Relaxed structures: BaCa2As2

Films of BaCa2As2 with (100) faces were cut to different thicknesses. Each has the bulk's composition, and bare surfaces. Indices refer to the conventional cell of the ordered crystal (Cmc21). The in-plane lattice was held at the bulk's, and all atoms relaxed.

The (100) surface of BaCa2As2 (Cmc21), 4.6 Å film, relaxed in PBEsol (Quantum ESPRESSO):
20
Lattice="7.0591 0 0 0 18.4649 0 0 0 15.3155" pbc="T T F"
Ca 3.233 7.737 5.111
Ca 6.763 10.728 5.111
As 0.335 8.003 5.573
As 3.865 10.462 5.573
As 0.074 2.452 7.463
Ca 5.477 8.99 7.515
Ca 1.948 9.475 7.515
As 3.604 16.013 7.463
Ba 0.522 5.656 7.588
Ba 4.052 12.809 7.588
Ba 4.052 3.576 7.728
Ba 0.522 14.889 7.728
Ca 1.948 0.242 7.801
Ca 5.477 18.223 7.801
As 3.604 6.781 7.853
As 0.074 11.684 7.853
As 3.865 1.23 9.743
As 0.335 17.235 9.743
Ca 6.763 1.496 10.205
Ca 3.233 16.969 10.205

The (100) surface of BaCa2As2 (Cmc21), 6.9 Å film, relaxed in PBEsol (Quantum ESPRESSO):
30
Lattice="7.0591 0 0 0 18.4649 0 0 0 17.631" pbc="T T F"
As 6.993 2.263 6.046
As 3.464 16.202 6.046
Ca 3.156 7.804 6.251
Ca 6.686 10.661 6.251
Ca 1.891 0.165 6.592
Ba 4.108 3.624 6.645
Ba 0.578 14.841 6.645
Ca 5.42 18.3 6.592
As 0.386 8.049 6.723
As 3.915 10.416 6.723
As 3.744 1.209 8.815
Ca 7.009 1.832 8.815
Ba 0.513 5.755 8.815
As 3.887 6.022 8.815
Ca 5.414 8.715 8.815
Ca 1.884 9.75 8.815
As 0.358 12.443 8.815
Ba 4.043 12.709 8.815
Ca 3.48 16.632 8.815
As 0.214 17.256 8.815
As 0.386 8.049 10.908
As 3.915 10.416 10.908
Ca 1.891 0.165 11.039
Ba 4.108 3.624 10.986
Ba 0.578 14.841 10.986
Ca 5.42 18.3 11.039
Ca 3.156 7.804 11.38
Ca 6.686 10.661 11.38
As 6.993 2.263 11.585
As 3.464 16.202 11.585

The (100) surface of BaCa2As2 (Cmc21), 9.3 Å film, relaxed in PBEsol (Quantum ESPRESSO):
40
Lattice="7.0591 0 0 0 18.4649 0 0 0 19.9465" pbc="T T F"
Ca 3.176 7.763 4.961
Ca 6.706 10.702 4.961
As 0.386 8.078 5.535
As 3.915 10.387 5.535
As 0.102 2.29 7.131
As 3.631 16.174 7.131
Ba 3.882 3.256 7.28
Ba 0.353 15.209 7.28
As 3.82 6.325 7.39
As 0.29 12.14 7.39
Ba 0.317 5.718 7.497
Ba 3.847 12.747 7.497
Ca 5.476 8.926 7.588
Ca 1.947 9.539 7.588
Ca 1.961 0.147 7.893
Ca 5.491 18.318 7.893
As 3.856 1.171 9.942
As 0.327 17.294 9.942
Ca 6.897 1.99 9.961
Ca 3.368 7.243 9.986
As 0.327 8.061 10.005
As 3.856 10.404 10.005
Ca 6.897 11.222 9.986
Ca 3.368 16.475 9.961
Ca 5.491 9.085 12.054
Ca 1.961 9.38 12.054
Ca 1.947 0.306 12.358
Ba 3.847 3.515 12.449
Ba 0.317 14.95 12.449
Ca 5.476 18.159 12.358
As 0.29 2.908 12.556
As 3.82 15.557 12.556
Ba 0.353 5.976 12.667
Ba 3.882 12.489 12.667
As 3.631 6.942 12.815
As 0.102 11.523 12.815
As 3.915 1.154 14.411
As 0.386 17.311 14.411
Ca 6.706 1.47 14.986
Ca 3.176 16.995 14.986
